Relaxed structures: Ga2STe2

In Ga2STe2, a fraction x of the Ga atoms was replaced by In. Every composition used one cell of 10 atoms with 4 of these sites, and the atoms and the lattice relaxed.

InGa3S2Te4 (P1), relaxed in PBEsol (doubtful: two programs disagree under PBEsol):
10
Lattice="6.1286 -3.5492 -0.031 6.0706 3.4472 -0.0011 -4.0969 0.0632 6.85" pbc="T T T"
In 6.151 -3.19 0.012
Ga 7.978 0.685 0.021
Te 5.692 -0.512 0.738
Te 9.841 -1.012 0.79
S 2.032 -0.713 0.868
Ga 5.856 -0.764 3.374
Ga 3.972 3.101 3.414
Te 7.875 0.792 4.084
Te 3.688 0.582 4.222
S -0.255 0.682 4.167

In3GaS2Te4 (P1), relaxed in PBEsol (doubtful: two programs disagree under PBEsol):
10
Lattice="6.2644 -3.659 -0.0656 6.2036 3.5522 -0.0372 -4.2262 0.0635 7.0442" pbc="T T T"
In 6.302 -3.23 -0.036
In 8.146 0.75 -0.023
Te 5.708 -0.566 0.631
Te 10.166 -1.022 0.781
S 2.019 -0.585 0.966
In 5.958 -0.83 3.421
Ga 4.075 3.14 3.476
Te 3.645 0.632 4.223
Te 8.147 0.787 4.155
S -0.297 0.55 4.334

In2STe2 (Cc), relaxed in r2SCAN (doubtful: two programs disagree under PBEsol):
{"group": "Cc", "cell": {"a": 12.873, "b": 7.425, "c": 8.425, "beta": 121.24}, "sites": [["In", "4a", 0.1512, 0.3912, 0.5005], ["In", "4a", 0.4998, 0.4411, 0.5028], ["S", "4a", 0.1945, 0.087, 0.6209], ["Te", "4a", 0.0032, 0.4215, 0.1093], ["Te", "4a", 0.3525, 0.3792, 0.1122]]}

In2STe2 (Cc), relaxed in PBEsol (doubtful: two programs disagree under PBEsol):
{"group": "Cc", "cell": {"a": 12.571, "b": 7.306, "c": 8.322, "beta": 121.62}, "sites": [["In", "4a", 0.001, 0.0598, 0.0028], ["In", "4a", 0.1508, 0.3936, 0.5025], ["S", "4a", 0.2024, 0.085, 0.6254], ["Te", "4a", 0.352, 0.3669, 0.1084], ["Te", "4a", 0.4951, 0.075, 0.6068]]}
